Relaxed structures: Pb5C4Ge

Hydrostatic pressure was applied to Pb5C4Ge. The atoms and the lattice relaxed at each pressure.

Pb5C4Ge (R3m), unstable to distortion according to a learned potential, relaxed in PBEsol (VASP):
{"group": "R3m", "cell": {"a": 3.824, "c": 49.092}, "sites": [["C", "3a", 0, 0, 0.007], ["C", "3a", 0, 0, 0.1926], ["C", "3a", 0, 0, 0.4024], ["C", "3a", 0, 0, 0.7975], ["Ge", "3a", 0, 0, 0.5974], ["Pb", "3a", 0, 0, 0.1453], ["Pb", "3a", 0, 0, 0.3558], ["Pb", "3a", 0, 0, 0.5405], ["Pb", "3a", 0, 0, 0.7506], ["Pb", "3a", 0, 0, 0.961]]}

Pb5C4Ge (R3m), at 0.5 GPa, relaxed in PBEsol (VASP):
{"group": "R3m", "cell": {"a": 3.817, "c": 48.973}, "sites": [["C", "3a", 0, 0, 0.007], ["C", "3a", 0, 0, 0.1927], ["C", "3a", 0, 0, 0.4024], ["C", "3a", 0, 0, 0.7975], ["Ge", "3a", 0, 0, 0.5974], ["Pb", "3a", 0, 0, 0.1454], ["Pb", "3a", 0, 0, 0.3558], ["Pb", "3a", 0, 0, 0.5405], ["Pb", "3a", 0, 0, 0.7506], ["Pb", "3a", 0, 0, 0.9609]]}

Pb5C4Ge (R3m), at 1 GPa, relaxed in PBEsol (VASP):
{"group": "R3m", "cell": {"a": 3.808, "c": 48.875}, "sites": [["C", "3a", 0, 0, 0.2025], ["C", "3a", 0, 0, 0.5976], ["C", "3a", 0, 0, 0.8073], ["C", "3a", 0, 0, 0.993], ["Ge", "3a", 0, 0, 0.4027], ["Pb", "3a", 0, 0, 0.0391], ["Pb", "3a", 0, 0, 0.2494], ["Pb", "3a", 0, 0, 0.4595], ["Pb", "3a", 0, 0, 0.6442], ["Pb", "3a", 0, 0, 0.8546]]}

Pb5C4Ge (R3m), at 1.5 GPa, relaxed in PBEsol (VASP):
{"group": "R3m", "cell": {"a": 3.8, "c": 48.782}, "sites": [["C", "3a", 0, 0, 0.2025], ["C", "3a", 0, 0, 0.5976], ["C", "3a", 0, 0, 0.8073], ["C", "3a", 0, 0, 0.993], ["Ge", "3a", 0, 0, 0.4028], ["Pb", "3a", 0, 0, 0.0391], ["Pb", "3a", 0, 0, 0.2494], ["Pb", "3a", 0, 0, 0.4594], ["Pb", "3a", 0, 0, 0.6443], ["Pb", "3a", 0, 0, 0.8546]]}

Pb5C4Ge (R3m), at 2 GPa, relaxed in PBEsol (VASP):
{"group": "R3m", "cell": {"a": 3.792, "c": 48.687}, "sites": [["C", "3a", 0, 0, 0.2025], ["C", "3a", 0, 0, 0.5976], ["C", "3a", 0, 0, 0.8073], ["C", "3a", 0, 0, 0.993], ["Ge", "3a", 0, 0, 0.4028], ["Pb", "3a", 0, 0, 0.0392], ["Pb", "3a", 0, 0, 0.2494], ["Pb", "3a", 0, 0, 0.4594], ["Pb", "3a", 0, 0, 0.6443], ["Pb", "3a", 0, 0, 0.8546]]}
